Relaxed structures: Ca6CTeCl6

In Ca6CTeCl6, every Ca atom was replaced by Zn or Sr. Each began in the structure of Ca6CTeCl6, and the atoms and the lattice relaxed within its symmetry.

Ca6CTeCl6 (P4/mmm), unstable to distortion according to a learned potential, relaxed in PBEsol (GPAW):
{"group": "P4/mmm", "cell": {"a": 5.669, "c": 11.174}, "sites": [["C", "1b", 0, 0, 0.5], ["Ca", "2e", 0, 0.5, 0.5], ["Ca", "2f", 0, 0.5, 0], ["Ca", "2g", 0, 0, 0.2898], ["Cl", "1c", 0.5, 0.5, 0], ["Cl", "1d", 0.5, 0.5, 0.5], ["Cl", "4i", 0, 0.5, 0.2459], ["Te", "1a", 0, 0, 0]]}

Ca6CTeCl6 (P4/mmm), unstable to distortion according to a learned potential, relaxed in optB86b-vdW (VASP):
{"group": "P4/mmm", "cell": {"a": 5.687, "c": 11.215}, "sites": [["C", "1b", 0, 0, 0.5], ["Ca", "2e", 0, 0.5, 0.5], ["Ca", "2f", 0, 0.5, 0], ["Ca", "2g", 0, 0, 0.2902], ["Cl", "1c", 0.5, 0.5, 0], ["Cl", "1d", 0.5, 0.5, 0.5], ["Cl", "4i", 0, 0.5, 0.2463], ["Te", "1a", 0, 0, 0]]}

Ca6CTeCl6 (P4/mmm), unstable to distortion according to a learned potential, relaxed in r2SCAN+rVV10 (VASP):
{"group": "P4/mmm", "cell": {"a": 5.708, "c": 11.255}, "sites": [["C", "1b", 0, 0, 0.5], ["Ca", "2e", 0, 0.5, 0.5], ["Ca", "2f", 0, 0.5, 0], ["Ca", "2g", 0, 0, 0.2903], ["Cl", "1c", 0.5, 0.5, 0], ["Cl", "1d", 0.5, 0.5, 0.5], ["Cl", "4i", 0, 0.5, 0.2454], ["Te", "1a", 0, 0, 0]]}

Ca6CTeCl6 (P4/mmm), unstable to distortion according to a learned potential, relaxed in MS-B86bl (VASP):
{"group": "P4/mmm", "cell": {"a": 5.841, "c": 11.529}, "sites": [["C", "1b", 0, 0, 0.5], ["Ca", "2e", 0, 0.5, 0.5], ["Ca", "2f", 0, 0.5, 0], ["Ca", "2g", 0, 0, 0.2931], ["Cl", "1c", 0.5, 0.5, 0], ["Cl", "1d", 0.5, 0.5, 0.5], ["Cl", "4i", 0, 0.5, 0.2437], ["Te", "1a", 0, 0, 0]]}

Ca6CTeCl6 (P4/mmm), unstable to distortion according to a learned potential, relaxed in LDA (SIESTA):
{"group": "P4/mmm", "cell": {"a": 5.582, "c": 11.009}, "sites": [["C", "1b", 0, 0, 0.5], ["Ca", "2e", 0, 0.5, 0.5], ["Ca", "2f", 0, 0.5, 0], ["Ca", "2g", 0, 0, 0.2893], ["Cl", "1c", 0.5, 0.5, 0], ["Cl", "1d", 0.5, 0.5, 0.5], ["Cl", "4i", 0, 0.5, 0.2464], ["Te", "1a", 0, 0, 0]]}

Zn6CTeCl6 (P4/mmm), unstable to distortion according to a learned potential, relaxed in PBEsol (GPAW):
{"group": "P4/mmm", "cell": {"a": 5.065, "c": 10.195}, "sites": [["C", "1b", 0, 0, 0.5], ["Cl", "1c", 0.5, 0.5, 0], ["Cl", "1d", 0.5, 0.5, 0.5], ["Cl", "4i", 0, 0.5, 0.2483], ["Te", "1a", 0, 0, 0], ["Zn", "2e", 0, 0.5, 0.5], ["Zn", "2f", 0, 0.5, 0], ["Zn", "2g", 0, 0, 0.3086]]}

Zn6CTeCl6 (P4/mmm), unstable to distortion according to a learned potential, relaxed in LDA (SIESTA):
{"group": "P4/mmm", "cell": {"a": 5.046, "c": 10.068}, "sites": [["C", "1b", 0, 0, 0.5], ["Cl", "1c", 0.5, 0.5, 0], ["Cl", "1d", 0.5, 0.5, 0.5], ["Cl", "4i", 0, 0.5, 0.2478], ["Te", "1a", 0, 0, 0], ["Zn", "2e", 0, 0.5, 0.5], ["Zn", "2f", 0, 0.5, 0], ["Zn", "2g", 0, 0, 0.3075]]}

Sr6CTeCl6 (P4/mmm), relaxed in PBEsol (GPAW):
{"group": "P4/mmm", "cell": {"a": 5.999, "c": 11.825}, "sites": [["C", "1b", 0, 0, 0.5], ["Cl", "1c", 0.5, 0.5, 0], ["Cl", "1d", 0.5, 0.5, 0.5], ["Cl", "4i", 0, 0.5, 0.2456], ["Sr", "2e", 0, 0.5, 0.5], ["Sr", "2f", 0, 0.5, 0], ["Sr", "2g", 0, 0, 0.286], ["Te", "1a", 0, 0, 0]]}

Sr6CTeCl6 (P4/mmm), relaxed in optB86b-vdW (VASP):
{"group": "P4/mmm", "cell": {"a": 6.032, "c": 11.899}, "sites": [["C", "1b", 0, 0, 0.5], ["Cl", "1c", 0.5, 0.5, 0], ["Cl", "1d", 0.5, 0.5, 0.5], ["Cl", "4i", 0, 0.5, 0.2457], ["Sr", "2e", 0, 0.5, 0.5], ["Sr", "2f", 0, 0.5, 0], ["Sr", "2g", 0, 0, 0.2864], ["Te", "1a", 0, 0, 0]]}

Sr6CTeCl6 (P4/mmm), relaxed in r2SCAN+rVV10 (VASP):
{"group": "P4/mmm", "cell": {"a": 6.043, "c": 11.916}, "sites": [["C", "1b", 0, 0, 0.5], ["Cl", "1c", 0.5, 0.5, 0], ["Cl", "1d", 0.5, 0.5, 0.5], ["Cl", "4i", 0, 0.5, 0.2455], ["Sr", "2e", 0, 0.5, 0.5], ["Sr", "2f", 0, 0.5, 0], ["Sr", "2g", 0, 0, 0.2864], ["Te", "1a", 0, 0, 0]]}

Sr6CTeCl6 (P4/mmm), relaxed in MS-B86bl (VASP):
{"group": "P4/mmm", "cell": {"a": 6.179, "c": 12.174}, "sites": [["C", "1b", 0, 0, 0.5], ["Cl", "1c", 0.5, 0.5, 0], ["Cl", "1d", 0.5, 0.5, 0.5], ["Cl", "4i", 0, 0.5, 0.2444], ["Sr", "2e", 0, 0.5, 0.5], ["Sr", "2f", 0, 0.5, 0], ["Sr", "2g", 0, 0, 0.2901], ["Te", "1a", 0, 0, 0]]}

Sr6CTeCl6 (P4/mmm), relaxed in LDA (SIESTA):
{"group": "P4/mmm", "cell": {"a": 5.915, "c": 11.673}, "sites": [["C", "1b", 0, 0, 0.5], ["Cl", "1c", 0.5, 0.5, 0], ["Cl", "1d", 0.5, 0.5, 0.5], ["Cl", "4i", 0, 0.5, 0.2459], ["Sr", "2e", 0, 0.5, 0.5], ["Sr", "2f", 0, 0.5, 0], ["Sr", "2g", 0, 0, 0.2854], ["Te", "1a", 0, 0, 0]]}

Sr6CTeCl6 (P4/mmm), held on the lattice of Ca6CTeCl6, relaxed in r2SCAN (VASP):
{"group": "P4/mmm", "cell": {"a": 5.739, "c": 11.31}, "sites": [["C", "1b", 0, 0, 0.5], ["Cl", "1c", 0.5, 0.5, 0], ["Cl", "1d", 0.5, 0.5, 0.5], ["Cl", "4i", 0, 0.5, 0.247], ["Sr", "2e", 0, 0.5, 0.5], ["Sr", "2f", 0, 0.5, 0], ["Sr", "2g", 0, 0, 0.2819], ["Te", "1a", 0, 0, 0]]}

Sr6CTeCl6 (P4/mmm), held on the lattice of Ca6CTeCl6, relaxed in PBEsol (GPAW):
{"group": "P4/mmm", "cell": {"a": 5.666, "c": 11.171}, "sites": [["C", "1b", 0, 0, 0.5], ["Cl", "1c", 0.5, 0.5, 0], ["Cl", "1d", 0.5, 0.5, 0.5], ["Cl", "4i", 0, 0.5, 0.2473], ["Sr", "2e", 0, 0.5, 0.5], ["Sr", "2f", 0, 0.5, 0], ["Sr", "2g", 0, 0, 0.2802], ["Te", "1a", 0, 0, 0]]}

Sr6CTeCl6 (P4/mmm), held on the lattice of Ca6CTeCl6, relaxed in LDA (SIESTA):
{"group": "P4/mmm", "cell": {"a": 5.579, "c": 11.008}, "sites": [["C", "1b", 0, 0, 0.5], ["Cl", "1c", 0.5, 0.5, 0], ["Cl", "1d", 0.5, 0.5, 0.5], ["Cl", "4i", 0, 0.5, 0.2477], ["Sr", "2e", 0, 0.5, 0.5], ["Sr", "2f", 0, 0.5, 0], ["Sr", "2g", 0, 0, 0.2797], ["Te", "1a", 0, 0, 0]]}
